Relaxed structures: TiTa2V3C3

In TiTa2V3C3, one V atom in 12 (site 1 of 3) was replaced by Mn, Fe or W. All runs used one cell of 36 atoms, in which the atoms and the lattice relaxed.

TiTa2V3C3 (P3m1), relaxed in PBEsol:
{"group": "P3m1", "cell": {"a": 2.975, "c": 14.071}, "sites": [["C", "1a", 0, 0, 0.0023], ["C", "1a", 0, 0, 0.3381], ["C", "1a", 0, 0, 0.674], ["Ta", "1b", "1/3", "2/3", 0.2452], ["Ta", "1b", "1/3", "2/3", 0.5811], ["Ti", "1b", "1/3", "2/3", 0.9149], ["V", "1c", "2/3", "1/3", 0.0793], ["V", "1c", "2/3", "1/3", 0.4147], ["V", "1c", "2/3", "1/3", 0.7503]]}

TiTa2V3C3 (P3m1), relaxed in HSE06:
{"group": "P3m1", "cell": {"a": 2.975, "c": 14.104}, "sites": [["C", "1a", 0, 0, 0.0027], ["C", "1a", 0, 0, 0.3388], ["C", "1a", 0, 0, 0.6752], ["Ta", "1c", "2/3", "1/3", 0.2446], ["Ta", "1c", "2/3", "1/3", 0.5808], ["Ti", "1c", "2/3", "1/3", 0.9141], ["V", "1b", "1/3", "2/3", 0.0792], ["V", "1b", "1/3", "2/3", 0.4143], ["V", "1b", "1/3", "2/3", 0.7502]]}

TiTa2V3C3 (P3m1), relaxed in HSEsol:
{"group": "P3m1", "cell": {"a": 2.957, "c": 14.016}, "sites": [["C", "1a", 0, 0, 0.0026], ["C", "1a", 0, 0, 0.3389], ["C", "1a", 0, 0, 0.6753], ["Ta", "1b", "1/3", "2/3", 0.2445], ["Ta", "1b", "1/3", "2/3", 0.5808], ["Ti", "1b", "1/3", "2/3", 0.9139], ["V", "1c", "2/3", "1/3", 0.0791], ["V", "1c", "2/3", "1/3", 0.4144], ["V", "1c", "2/3", "1/3", 0.7504]]}

Mn substituting for V (site 1 of 3) in TiTa2V3C3 (P3m1), 1 in 12, spin-polarized, relaxed in r2SCAN:
{"group": "P3m1", "cell": {"a": 5.989, "c": 14.125}, "sites": [["C", "1c", "2/3", "1/3", 0.3251], ["C", "1c", "2/3", "1/3", 0.6619], ["C", "1c", "2/3", "1/3", 0.9976], ["C", "3d", 0.1664, 0.3329, 0.9979], ["C", "3d", 0.1667, 0.3333, 0.6617], ["C", "3d", 0.1682, 0.3363, 0.3261], ["Mn", "1a", 0, 0, 0.2508], ["Ta", "1b", "1/3", "2/3", 0.4209], ["Ta", "1b", "1/3", "2/3", 0.7547], ["Ta", "3d", 0.3331, 0.1666, 0.4181], ["Ta", "3d", 0.3332, 0.1666, 0.7548], ["Ti", "1b", "1/3", "2/3", 0.0853], ["Ti", "3d", 0.3353, 0.1676, 0.0852], ["V", "1a", 0, 0, 0.585], ["V", "1a", 0, 0, 0.9206], ["V", "3d", 0, 0.5, 0.5847], ["V", "3d", 0.0003, 0.5001, 0.9204], ["V", "3d", 0.004, 0.502, 0.2503]]}

Mn substituting for V (site 1 of 3) in TiTa2V3C3 (P3m1), 1 in 12, spin-polarized, relaxed in PBEsol:
{"group": "P3m1", "cell": {"a": 5.948, "c": 14.011}, "sites": [["C", "1c", "2/3", "1/3", 0.3246], ["C", "1c", "2/3", "1/3", 0.6615], ["C", "1c", "2/3", "1/3", 0.9995], ["C", "3d", 0.1663, 0.3325, 0.3243], ["C", "3d", 0.1663, 0.3327, 0.9987], ["C", "3d", 0.1667, 0.3335, 0.6614], ["Mn", "1a", 0, 0, 0.256], ["Ta", "1b", "1/3", "2/3", 0.4182], ["Ta", "1b", "1/3", "2/3", 0.7548], ["Ta", "3d", 0.3333, 0.1667, 0.7548], ["Ta", "3d", 0.3334, 0.1667, 0.4175], ["Ti", "1b", "1/3", "2/3", 0.0846], ["Ti", "3d", 0.3329, 0.1665, 0.0868], ["V", "1a", 0, 0, 0.5845], ["V", "1a", 0, 0, 0.9216], ["V", "3d", 0.0001, 0.5, 0.5844], ["V", "3d", 0.0036, 0.5018, 0.2488], ["V", "3d", 0.5005, 0.0009, 0.9214]]}

Mn substituting for V (site 1 of 3) in TiTa2V3C3 (P3m1), 1 in 12, spin-polarized, relaxed in HSE06:
{"group": "P3m1", "cell": {"a": 5.966, "c": 14.092}, "sites": [["C", "1c", "2/3", "1/3", 0.3245], ["C", "1c", "2/3", "1/3", 0.6615], ["C", "1c", "2/3", "1/3", 0.9964], ["C", "3d", 0.1666, 0.3332, 0.9972], ["C", "3d", 0.1666, 0.3332, 0.6611], ["C", "3d", 0.1709, 0.3418, 0.3272], ["Mn", "1a", 0, 0, 0.2461], ["Ta", "1b", "1/3", "2/3", 0.4237], ["Ta", "1b", "1/3", "2/3", 0.7548], ["Ta", "3d", 0.3325, 0.1662, 0.4182], ["Ta", "3d", 0.3332, 0.1666, 0.755], ["Ti", "1b", "1/3", "2/3", 0.0862], ["Ti", "3d", 0.3359, 0.1679, 0.0836], ["V", "1a", 0, 0, 0.5858], ["V", "1a", 0, 0, 0.9201], ["V", "3d", 0.0012, 0.5006, 0.9204], ["V", "3d", 0.0038, 0.5019, 0.2521], ["V", "3d", 0.5001, 0.0002, 0.5856]]}

Mn substituting for V (site 1 of 3) in TiTa2V3C3 (P3m1), 1 in 12, spin-polarized, relaxed in HSEsol:
{"group": "P3m1", "cell": {"a": 5.926, "c": 14.002}, "sites": [["C", "1c", "2/3", "1/3", 0.3242], ["C", "1c", "2/3", "1/3", 0.6614], ["C", "1c", "2/3", "1/3", 0.9965], ["C", "3d", 0.1666, 0.3332, 0.661], ["C", "3d", 0.1666, 0.3332, 0.9976], ["C", "3d", 0.1703, 0.3406, 0.3263], ["Mn", "1a", 0, 0, 0.247], ["Ta", "1b", "1/3", "2/3", 0.4229], ["Ta", "1b", "1/3", "2/3", 0.755], ["Ta", "3d", 0.3326, 0.1663, 0.4182], ["Ta", "3d", 0.3331, 0.1666, 0.7553], ["Ti", "1b", "1/3", "2/3", 0.0865], ["Ti", "3d", 0.3366, 0.1683, 0.0844], ["V", "1a", 0, 0, 0.5856], ["V", "1a", 0, 0, 0.9206], ["V", "3d", 0.0012, 0.5006, 0.9206], ["V", "3d", 0.003, 0.5015, 0.2513], ["V", "3d", 0.5001, 0.0002, 0.5854]]}

Fe substituting for V (site 1 of 3) in TiTa2V3C3 (P3m1), 1 in 12, relaxed in r2SCAN:
{"group": "P3m1", "cell": {"a": 5.984, "c": 14.073}, "sites": [["C", "1c", "2/3", "1/3", 0.3243], ["C", "1c", "2/3", "1/3", 0.6615], ["C", "1c", "2/3", "1/3", 0.9991], ["C", "3d", 0.1661, 0.3323, 0.9989], ["C", "3d", 0.1668, 0.3335, 0.6612], ["C", "3d", 0.1671, 0.3342, 0.3243], ["Fe", "1a", 0, 0, 0.2593], ["Ta", "1b", "1/3", "2/3", 0.4188], ["Ta", "1b", "1/3", "2/3", 0.7548], ["Ta", "3d", 0.333, 0.1665, 0.4167], ["Ta", "3d", 0.3332, 0.1666, 0.7548], ["Ti", "1b", "1/3", "2/3", 0.0848], ["Ti", "3d", 0.3353, 0.1677, 0.0872], ["V", "1a", 0, 0, 0.584], ["V", "1a", 0, 0, 0.9218], ["V", "3d", 0.0051, 0.5025, 0.249], ["V", "3d", 0.5, 0, 0.5841], ["V", "3d", 0.5003, 0.0005, 0.921]]}

Fe substituting for V (site 1 of 3) in TiTa2V3C3 (P3m1), 1 in 12, relaxed in PBEsol:
{"group": "P3m1", "cell": {"a": 5.951, "c": 13.983}, "sites": [["C", "1c", "2/3", "1/3", 0.324], ["C", "1c", "2/3", "1/3", 0.6614], ["C", "1c", "2/3", "1/3", 0.9997], ["C", "3d", 0.1662, 0.3325, 0.9992], ["C", "3d", 0.1667, 0.3335, 0.6612], ["C", "3d", 0.167, 0.334, 0.3239], ["Fe", "1a", 0, 0, 0.2595], ["Ta", "1b", "1/3", "2/3", 0.4184], ["Ta", "1b", "1/3", "2/3", 0.7547], ["Ta", "3d", 0.3333, 0.1666, 0.7546], ["Ta", "3d", 0.3333, 0.1667, 0.4166], ["Ti", "1b", "1/3", "2/3", 0.085], ["Ti", "3d", 0.3342, 0.1671, 0.0872], ["V", "1a", 0, 0, 0.5841], ["V", "1a", 0, 0, 0.922], ["V", "3d", 0, 0.5, 0.5841], ["V", "3d", 0.0051, 0.5025, 0.2486], ["V", "3d", 0.5004, 0.0008, 0.9216]]}

Fe substituting for V (site 1 of 3) in TiTa2V3C3 (P3m1), 1 in 12, relaxed in HSE06:
{"group": "P3m1", "cell": {"a": 5.954, "c": 14.001}, "sites": [["C", "1c", "2/3", "1/3", 0.3233], ["C", "1c", "2/3", "1/3", 0.6606], ["C", "1c", "2/3", "1/3", 0.9986], ["C", "3d", 0.166, 0.332, 0.999], ["C", "3d", 0.1668, 0.3336, 0.6602], ["C", "3d", 0.1681, 0.3362, 0.3232], ["Fe", "1a", 0, 0, 0.2613], ["Ta", "1b", "1/3", "2/3", 0.4184], ["Ta", "1b", "1/3", "2/3", 0.755], ["Ta", "3d", 0.3326, 0.1663, 0.4162], ["Ta", "3d", 0.3331, 0.1666, 0.7551], ["Ti", "1b", "1/3", "2/3", 0.0866], ["Ti", "3d", 0.3375, 0.1687, 0.0879], ["V", "1a", 0, 0, 0.584], ["V", "1a", 0, 0, 0.9229], ["V", "3d", 0.0005, 0.5002, 0.9217], ["V", "3d", 0.0037, 0.5019, 0.2488], ["V", "3d", 0.5002, 0.0004, 0.5843]]}

Fe substituting for V (site 1 of 3) in TiTa2V3C3 (P3m1), 1 in 12, relaxed in HSEsol:
{"group": "P3m1", "cell": {"a": 5.916, "c": 13.916}, "sites": [["C", "1c", "2/3", "1/3", 0.3229], ["C", "1c", "2/3", "1/3", 0.6605], ["C", "1c", "2/3", "1/3", 0.9989], ["C", "3d", 0.166, 0.332, 0.9991], ["C", "3d", 0.1668, 0.3336, 0.6602], ["C", "3d", 0.1679, 0.3357, 0.3228], ["Fe", "1a", 0, 0, 0.2615], ["Ta", "1b", "1/3", "2/3", 0.4182], ["Ta", "1b", "1/3", "2/3", 0.7553], ["Ta", "3d", 0.3327, 0.1664, 0.4162], ["Ta", "3d", 0.3331, 0.1666, 0.7554], ["Ti", "1b", "1/3", "2/3", 0.0868], ["Ti", "3d", 0.3369, 0.1685, 0.0883], ["V", "1a", 0, 0, 0.5839], ["V", "1a", 0, 0, 0.9229], ["V", "3d", 0.0004, 0.5002, 0.9218], ["V", "3d", 0.0041, 0.502, 0.2482], ["V", "3d", 0.5002, 0.0004, 0.5842]]}

W substituting for V (site 1 of 3) in TiTa2V3C3 (P3m1), 1 in 12, relaxed in r2SCAN:
{"group": "P3m1", "cell": {"a": 5.993, "c": 14.191}, "sites": [["C", "1c", "2/3", "1/3", 0.3273], ["C", "1c", "2/3", "1/3", 0.6621], ["C", "1c", "2/3", "1/3", 0.9962], ["C", "3d", 0.1667, 0.3334, 0.6621], ["C", "3d", 0.1667, 0.3334, 0.9966], ["C", "3d", 0.1683, 0.3365, 0.328], ["Ta", "1b", "1/3", "2/3", 0.4198], ["Ta", "1b", "1/3", "2/3", 0.7548], ["Ta", "3d", 0.3334, 0.1667, 0.7547], ["Ta", "3d", 0.3339, 0.167, 0.4206], ["Ti", "1b", "1/3", "2/3", 0.0848], ["Ti", "3d", 0.3337, 0.1668, 0.0836], ["V", "1a", 0, 0, 0.5856], ["V", "1a", 0, 0, 0.9194], ["V", "3d", 0.0001, 0.5001, 0.5855], ["V", "3d", 0.0003, 0.5002, 0.9196], ["V", "3d", 0.5012, 0.0024, 0.2508], ["W", "1a", 0, 0, 0.2461]]}

W substituting for V (site 1 of 3) in TiTa2V3C3 (P3m1), 1 in 12, relaxed in PBEsol:
{"group": "P3m1", "cell": {"a": 5.96, "c": 14.103}, "sites": [["C", "1c", "2/3", "1/3", 0.3274], ["C", "1c", "2/3", "1/3", 0.662], ["C", "1c", "2/3", "1/3", 0.9964], ["C", "3d", 0.1667, 0.3334, 0.662], ["C", "3d", 0.1668, 0.3335, 0.9969], ["C", "3d", 0.1684, 0.3368, 0.3279], ["Ta", "1b", "1/3", "2/3", 0.4198], ["Ta", "1b", "1/3", "2/3", 0.7546], ["Ta", "3d", 0.3334, 0.1667, 0.7545], ["Ta", "3d", 0.3339, 0.167, 0.4203], ["Ti", "1b", "1/3", "2/3", 0.0846], ["Ti", "3d", 0.3335, 0.1667, 0.0833], ["V", "1a", 0, 0, 0.5857], ["V", "1a", 0, 0, 0.9197], ["V", "3d", 0.0001, 0.5001, 0.5855], ["V", "3d", 0.0004, 0.5002, 0.9199], ["V", "3d", 0.5012, 0.0025, 0.2509], ["W", "1a", 0, 0, 0.2459]]}

W substituting for V (site 1 of 3) in TiTa2V3C3 (P3m1), 1 in 12, relaxed in HSE06:
{"group": "P3m1", "cell": {"a": 5.96, "c": 14.138}, "sites": [["C", "1c", "2/3", "1/3", 0.3262], ["C", "1c", "2/3", "1/3", 0.6613], ["C", "1c", "2/3", "1/3", 0.996], ["C", "3d", 0.1667, 0.3334, 0.6613], ["C", "3d", 0.1667, 0.3334, 0.9965], ["C", "3d", 0.1689, 0.3377, 0.3272], ["Ta", "1b", "1/3", "2/3", 0.4201], ["Ta", "1b", "1/3", "2/3", 0.7552], ["Ta", "3d", 0.3333, 0.1667, 0.7551], ["Ta", "3d", 0.3337, 0.1668, 0.4204], ["Ti", "1b", "1/3", "2/3", 0.0856], ["Ti", "3d", 0.3343, 0.1672, 0.0838], ["V", "1a", 0, 0, 0.5861], ["V", "1a", 0, 0, 0.9198], ["V", "3d", 0, 0.5, 0.586], ["V", "3d", 0.0005, 0.5003, 0.92], ["V", "3d", 0.5012, 0.0024, 0.251], ["W", "1a", 0, 0, 0.2459]]}

W substituting for V (site 1 of 3) in TiTa2V3C3 (P3m1), 1 in 12, relaxed in HSEsol:
{"group": "P3m1", "cell": {"a": 5.923, "c": 14.057}, "sites": [["C", "1c", "2/3", "1/3", 0.3261], ["C", "1c", "2/3", "1/3", 0.6613], ["C", "1c", "2/3", "1/3", 0.9959], ["C", "3d", 0.1667, 0.3334, 0.6613], ["C", "3d", 0.1667, 0.3334, 0.9966], ["C", "3d", 0.169, 0.338, 0.327], ["Ta", "1b", "1/3", "2/3", 0.4202], ["Ta", "1b", "1/3", "2/3", 0.7554], ["Ta", "3d", 0.3334, 0.1667, 0.7554], ["Ta", "3d", 0.3336, 0.1668, 0.4205], ["Ti", "1b", "1/3", "2/3", 0.086], ["Ti", "3d", 0.3344, 0.1672, 0.0838], ["V", "1a", 0, 0, 0.586], ["V", "1a", 0, 0, 0.9198], ["V", "3d", 0.0001, 0.5, 0.5859], ["V", "3d", 0.0007, 0.5003, 0.92], ["V", "3d", 0.5013, 0.0027, 0.2508], ["W", "1a", 0, 0, 0.2453]]}
